Relaxed structures: C2H4N2Se2

In C2H4N2Se2, every Se atom was replaced by S or Te. Each began in the structure of C2H4N2Se2, and the atoms and the lattice relaxed within its symmetry.

C2H4N2S2 (P21/c), relaxed in HSE06+D3 (VASP):
{"group": "P2_1/c", "cell": {"a": 4.003, "b": 7.91, "c": 8.32, "beta": 107.57}, "sites": [["C", "4e", 0.1666, 0.6756, 0.6333], ["H", "4e", 0.0983, 0.691, 0.1182], ["H", "4e", 0.212, 0.1391, 0.0929], ["N", "4e", 0.0198, 0.0848, 0.9958], ["S", "4e", 0.4672, 0.6029, 0.8004]]}

C2H4N2S2 (P21/c), relaxed in rVV10 (our DFT code):
{"group": "P2_1/c", "cell": {"a": 3.947, "b": 7.914, "c": 8.129, "beta": 105.91}, "sites": [["C", "4e", 0.1774, 0.6776, 0.6343], ["H", "4e", 0.1153, 0.6876, 0.1184], ["H", "4e", 0.2097, 0.1427, 0.0937], ["N", "4e", 0.0153, 0.0862, 0.9961], ["S", "4e", 0.4785, 0.6025, 0.8048]]}

C2H4N2S2 (P21/c), relaxed in r2SCAN+D3(BJ) (our DFT code):
{"group": "P2_1/c", "cell": {"a": 3.934, "b": 7.862, "c": 8.161, "beta": 106.05}, "sites": [["C", "4e", 0.1668, 0.6781, 0.6326], ["H", "4e", 0.0986, 0.6877, 0.1164], ["H", "4e", 0.2132, 0.1395, 0.0945], ["N", "4e", 0.0193, 0.0856, 0.9967], ["S", "4e", 0.4673, 0.6042, 0.8016]]}

C2H4N2Te2 (P21/c), held on the lattice of C2H4N2Se2, relaxed in HSE06+D3 (VASP):
{"group": "P2_1/c", "cell": {"a": 4.167, "b": 8.344, "c": 8.388, "beta": 107.62}, "sites": [["C", "4e", 0.2017, 0.6681, 0.6147], ["H", "4e", 0.1565, 0.7044, 0.0947], ["H", "4e", 0.1904, 0.1337, 0.0967], ["N", "4e", 0.0036, 0.0805, 0.0008], ["Te", "4e", 0.4507, 0.0903, 0.6784]]}

C2H4N2Te2 (P21/c), held on the lattice of C2H4N2Se2, relaxed in rVV10 (our DFT code):
{"group": "P2_1/c", "cell": {"a": 4.113, "b": 8.368, "c": 8.177, "beta": 106.12}, "sites": [["C", "4e", 0.2253, 0.6689, 0.6081], ["H", "4e", 0.1847, 0.1357, 0.1008], ["H", "4e", 0.1891, 0.7033, 0.0847], ["N", "4e", 0.0047, 0.5811, 0.4959], ["Te", "4e", 0.4275, 0.0901, 0.6786]]}

C2H4N2Te2 (P21/c), held on the lattice of C2H4N2Se2, relaxed in r2SCAN+D3(BJ) (our DFT code):
{"group": "P2_1/c", "cell": {"a": 4.102, "b": 8.284, "c": 8.222, "beta": 106.14}, "sites": [["C", "4e", 0.2005, 0.6713, 0.6125], ["H", "4e", 0.1502, 0.7008, 0.0921], ["H", "4e", 0.1962, 0.1335, 0.0979], ["N", "4e", 0.0053, 0.0812, 0.002], ["Te", "4e", 0.4493, 0.0929, 0.6802]]}
